Computed properties of BaSrIn (F-43m)

The starting structure is a calculated one from the Alexandria database (agm003598235).

We optimised the atoms and lattice with plane-wave r2SCAN in our DFT code, keeping the symmetry. For comparison we relaxed it with the hybrid HSE06 (our DFT code) and PBEsol (our DFT code).

Computing times, on virtual CPUs of a shared AMD EPYC server
Method | k-points | One run
r2SCAN (our DFT code) | 8×8×8 | 37 s on 1 CPU
PBEsol (our DFT code) | 8×8×8 | 24 s on 1 CPU
rSCAN (GPAW) | 8×8×8 | not given
MS-B86bl (VASP) | 8×8×8 | not given
HSE06 (our DFT code) | 7×7×7 | 36 s on 4 CPUs
HISS (our DFT code) | 7×7×7 | 38 s on 4 CPUs
One run is the wall time to compute the 3-atom cell from scratch, at fixed geometry with those k-points, plus any analysis of its bands, orbitals and charges, which differs between methods.

The plasma energy is the unscreened one, from the bands' slopes on the Fermi surface, which was sampled on a fine grid of its own, and not on the k-mesh. It is not the plasmon's energy, which is shifted by transitions between bands. Among metals that have been measured, Drude fits to optical data mostly come within 10% of such values for simple and noble metals. They are up to about 40% lower for transition metals and their compounds, and lower still for strongly correlated ones. The resistivity is only the part that phonons cause in a perfect, ordered crystal, by the Boltzmann equation with harmonic phonons and no thermal expansion. In tests, half of 74 compounds measured 1.1 to 2 times r2SCAN's value, or 1.2 to 2.1 times PBEsol's, in part from their defects. A quarter measured more, carbides often several times as much, and a few about a third less than was computed. HSE06 tends to make a metal's bands too wide and its moments too large, so a GGA is often nearer to measurement.

Cubic, F-43m (No. 216), with a = 8.286 Å
Sr 4b (0, 0, 1/2)
In 4c (1/4, 1/4, 1/4)
Ba 4a (0, 0, 0)

At 0 K, r2SCAN finds no imaginary vibration in a supercell of 24 atoms.

Property | r2SCAN | HSE06 | PBEsol
Formation energy (eV/atom) | −0.343 | −0.254 | −0.231
Volume per atom (Å³) | 47.41 | 48.17 | 45.01
Resistivity from phonons at 300 K (mean over directions), in μΩ cm | n/a | n/a | 77
Drude plasma energy (mean over directions), in eV | 2.16 | n/a | 2.27

It has no band gap in r2SCAN, and the states at the Fermi level are mainly In p. It has none in HSE06 or HISS either.